Relaxed structures: NbWIr6

A uniaxial stress strained NbWIr6 along [0001]. Positive strain is tensile. The atoms and the rest of the lattice relaxed, so that the only stress is the imposed one.

NbWIr6 (P-6m2), relaxed in PBEsol (GPAW):
{"group": "P-6m2", "cell": {"a": 5.502, "c": 4.402}, "sites": [["Ir", "3j", 0.1665, 0.333, 0], ["Ir", "3k", 0.3277, 0.1639, 0.5], ["Nb", "1e", "2/3", "1/3", 0], ["W", "1d", "1/3", "2/3", 0.5]]}

NbWIr6 (P-6m2), -2% uniaxial strain along [0001], relaxed in PBEsol (GPAW):
{"group": "P-6m2", "cell": {"a": 5.531, "c": 4.314}, "sites": [["Ir", "3j", 0.1667, 0.3335, 0], ["Ir", "3k", 0.3278, 0.1639, 0.5], ["Nb", "1e", "2/3", "1/3", 0], ["W", "1d", "1/3", "2/3", 0.5]]}

NbWIr6 (P-6m2), -1% uniaxial strain along [0001], relaxed in PBEsol (GPAW):
{"group": "P-6m2", "cell": {"a": 5.516, "c": 4.358}, "sites": [["Ir", "3j", 0.1666, 0.3332, 0], ["Ir", "3k", 0.3278, 0.1639, 0.5], ["Nb", "1e", "2/3", "1/3", 0], ["W", "1d", "1/3", "2/3", 0.5]]}

NbWIr6 (P-6m2), +1% uniaxial strain along [0001], relaxed in PBEsol (GPAW):
{"group": "P-6m2", "cell": {"a": 5.489, "c": 4.446}, "sites": [["Ir", "3j", 0.1664, 0.3328, 0], ["Ir", "3k", 0.3277, 0.1639, 0.5], ["Nb", "1e", "2/3", "1/3", 0], ["W", "1d", "1/3", "2/3", 0.5]]}

NbWIr6 (P-6m2), +2% uniaxial strain along [0001], relaxed in PBEsol (GPAW):
{"group": "P-6m2", "cell": {"a": 5.478, "c": 4.49}, "sites": [["Ir", "3j", 0.1663, 0.3326, 0], ["Ir", "3k", 0.3277, 0.1638, 0.5], ["Nb", "1e", "2/3", "1/3", 0], ["W", "1d", "1/3", "2/3", 0.5]]}

NbWIr6 (P-6m2), +2% uniaxial strain along [0001], other dimensions held, relaxed in PBEsol (GPAW):
{"group": "P-6m2", "cell": {"a": 5.502, "c": 4.49}, "sites": [["Ir", "3j", 0.1664, 0.3327, 0], ["Ir", "3k", 0.3275, 0.1637, 0.5], ["Nb", "1e", "2/3", "1/3", 0], ["W", "1d", "1/3", "2/3", 0.5]]}
